Relaxed structures: Cs2PbZn2S4

In Cs2PbZn2S4, every S atom was replaced by O, Se or Te. Each began in the structure of Cs2PbZn2S4, and the atoms and the lattice relaxed within its symmetry.

Cs2PbZn2S4 (C2/m), relaxed in PBEsol:
{"group": "C2/m", "cell": {"a": 15.751, "b": 4.048, "c": 8.035, "beta": 110.03}, "sites": [["Cs", "4i", 0.1298, 0, 0.5369], ["Pb", "2a", 0, 0, 0], ["S", "4i", 0.0314, 0.5, 0.7644], ["S", "4i", 0.2055, 0, 0.1476], ["Zn", "4i", 0.1722, 0.5, 0.9712]]}

Cs2PbZn2O4 (C2/m), unstable to distortion according to a learned potential, relaxed in r2SCAN:
{"group": "C2/m", "cell": {"a": 14.253, "b": 3.612, "c": 6.98, "beta": 108.75}, "sites": [["Cs", "4i", 0.1305, 0, 0.5379], ["O", "4i", 0.042, 0.5, 0.7854], ["O", "4i", 0.2064, 0, 0.1229], ["Pb", "2a", 0, 0, 0], ["Zn", "4i", 0.1737, 0.5, 0.9779]]}

Cs2PbZn2Se4 (C2/m), relaxed in r2SCAN:
{"group": "C2/m", "cell": {"a": 16.455, "b": 4.259, "c": 8.465, "beta": 109.73}, "sites": [["Cs", "4i", 0.1302, 0, 0.5377], ["Pb", "2a", 0, 0, 0], ["Se", "4i", 0.0299, 0.5, 0.7653], ["Se", "4i", 0.205, 0, 0.1505], ["Zn", "4i", 0.172, 0.5, 0.971]]}

Cs2PbZn2Te4 (C2/m), relaxed in r2SCAN:
{"group": "C2/m", "cell": {"a": 17.31, "b": 4.547, "c": 9.011, "beta": 109.54}, "sites": [["Cs", "4i", 0.1307, 0, 0.5438], ["Pb", "2a", 0, 0, 0], ["Te", "4i", 0.0255, 0.5, 0.7629], ["Te", "4i", 0.2033, 0, 0.1558], ["Zn", "4i", 0.1711, 0.5, 0.9721]]}

Cs2PbZn2Se4 (C2/m), held on the lattice of Cs2PbZn2S4, relaxed in PBEsol:
{"group": "C2/m", "cell": {"a": 15.752, "b": 4.048, "c": 8.035, "beta": 110.03}, "sites": [["Cs", "4i", 0.1338, 0, 0.5369], ["Pb", "2a", 0, 0, 0], ["Se", "4i", 0.0264, 0.5, 0.7496], ["Se", "4i", 0.2051, 0, 0.163], ["Zn", "4i", 0.1714, 0.5, 0.9708]]}

Cs2PbZn2Se4 (C2/m), held on the lattice of Cs2PbZn2S4, relaxed in r2SCAN:
{"group": "C2/m", "cell": {"a": 15.962, "b": 4.097, "c": 8.165, "beta": 109.91}, "sites": [["Cs", "4i", 0.1337, 0, 0.5344], ["Pb", "2a", 0, 0, 0], ["Se", "4i", 0.0279, 0.5, 0.7544], ["Se", "4i", 0.2051, 0, 0.1592], ["Zn", "4i", 0.1715, 0.5, 0.9706]]}
